Relaxed structures: CrAu5

In CrAu5, every Au atom was replaced by Cu or Ag. Each began in the structure of CrAu5, and the atoms and the lattice relaxed within its symmetry.

CrAu5 (C2/m), spin-polarized, relaxed in r2SCAN (VASP):
{"group": "C2/m", "cell": {"a": 5.057, "b": 8.636, "c": 5.025, "beta": 109.57}, "sites": [["Au", "2d", 0, 0.5, 0.5], ["Au", "4g", 0, 0.3322, 0], ["Au", "4h", 0, 0.1634, 0.5], ["Cr", "2a", 0, 0, 0]]}

CrAu5 (C2/m), spin-polarized, relaxed in PBEsol (GPAW):
{"group": "C2/m", "cell": {"a": 5.009, "b": 8.582, "c": 4.987, "beta": 109.42}, "sites": [["Au", "2d", 0, 0.5, 0.5], ["Au", "4g", 0, 0.332, 0], ["Au", "4h", 0, 0.1631, 0.5], ["Cr", "2a", 0, 0, 0]]}

CrAu5 (C2/m), spin-polarized, relaxed in optB88-vdW (SIESTA):
{"group": "C2/m", "cell": {"a": 5.08, "b": 8.713, "c": 5.066, "beta": 109.44}, "sites": [["Au", "2d", 0, 0.5, 0.5], ["Au", "4g", 0, 0.3325, 0], ["Au", "4h", 0, 0.1641, 0.5], ["Cr", "2a", 0, 0, 0]]}

CrCu5 (C2/m), spin-polarized, relaxed in PBEsol (GPAW):
{"group": "C2/m", "cell": {"a": 4.444, "b": 7.644, "c": 4.435, "beta": 108.94}, "sites": [["Cr", "2a", 0, 0, 0], ["Cu", "2d", 0, 0.5, 0.5], ["Cu", "4g", 0, 0.3332, 0], ["Cu", "4h", 0, 0.1688, 0.5]]}

CrCu5 (C2/m), spin-polarized, relaxed in optB88-vdW (SIESTA):
{"group": "C2/m", "cell": {"a": 4.482, "b": 7.717, "c": 4.477, "beta": 109.01}, "sites": [["Cr", "2a", 0, 0, 0], ["Cu", "2d", 0, 0.5, 0.5], ["Cu", "4g", 0, 0.3334, 0], ["Cu", "4h", 0, 0.1697, 0.5]]}

CrAg5 (C2/m), spin-polarized, relaxed in PBEsol (GPAW):
{"group": "C2/m", "cell": {"a": 4.952, "b": 8.525, "c": 4.952, "beta": 109.41}, "sites": [["Ag", "2d", 0, 0.5, 0.5], ["Ag", "4g", 0, 0.3328, 0], ["Ag", "4h", 0, 0.1652, 0.5], ["Cr", "2a", 0, 0, 0]]}

CrAg5 (C2/m), spin-polarized, relaxed in optB88-vdW (SIESTA):
{"group": "C2/m", "cell": {"a": 5.048, "b": 8.664, "c": 5.047, "beta": 109.62}, "sites": [["Ag", "2d", 0, 0.5, 0.5], ["Ag", "4g", 0, 0.333, 0], ["Ag", "4h", 0, 0.1658, 0.5], ["Cr", "2a", 0, 0, 0]]}
